Relaxed structures: Ge

In pure Ge, every Ge atom was replaced by C, Si or Sn. Each began in the structure of Ge, and the atoms and the lattice relaxed within its symmetry.

Ge (P63/mmc), relaxed in optB86b-vdW (VASP):
{"group": "P6_3/mmc", "cell": {"a": 4.062, "c": 6.696}, "sites": [["Ge", "4f", "1/3", "2/3", 0.5629]]}

Sn (P63/mmc), relaxed in optB86b-vdW (VASP):
{"group": "P6_3/mmc", "cell": {"a": 4.649, "c": 7.646}, "sites": [["Sn", "4f", "1/3", "2/3", 0.5627]]}

Sn (P63/mmc), relaxed in LDA (SIESTA):
{"group": "P6_3/mmc", "cell": {"a": 4.582, "c": 7.523}, "sites": [["Sn", "4f", "1/3", "2/3", 0.5626]]}
